Relaxed structures: MoVS2Te2

In MoVS2Te2, every Mo atom was replaced by Sn or W. Each began in the structure of MoVS2Te2, and the atoms and the lattice relaxed within its symmetry.

MoVS2Te2 (P-6m2), spin-polarized, relaxed in r2SCAN+rVV10 (VASP):
{"group": "P-6m2", "cell": {"a": 3.351, "c": 13.269}, "sites": [["Mo", "1d", "1/3", "2/3", 0.5], ["S", "2i", "2/3", "1/3", 0.3868], ["Te", "2h", "1/3", "2/3", 0.1374], ["V", "1e", "2/3", "1/3", 0]]}

SnVS2Te2 (P-6m2), spin-polarized, unstable to distortion according to a learned potential, relaxed in PBE+D3(BJ) (GPAW):
{"group": "P-6m2", "cell": {"a": 3.576, "c": 12.209}, "sites": [["S", "2i", "2/3", "1/3", 0.3666], ["Sn", "1d", "1/3", "2/3", 0.5], ["Te", "2h", "1/3", "2/3", 0.1409], ["V", "1e", "2/3", "1/3", 0]]}
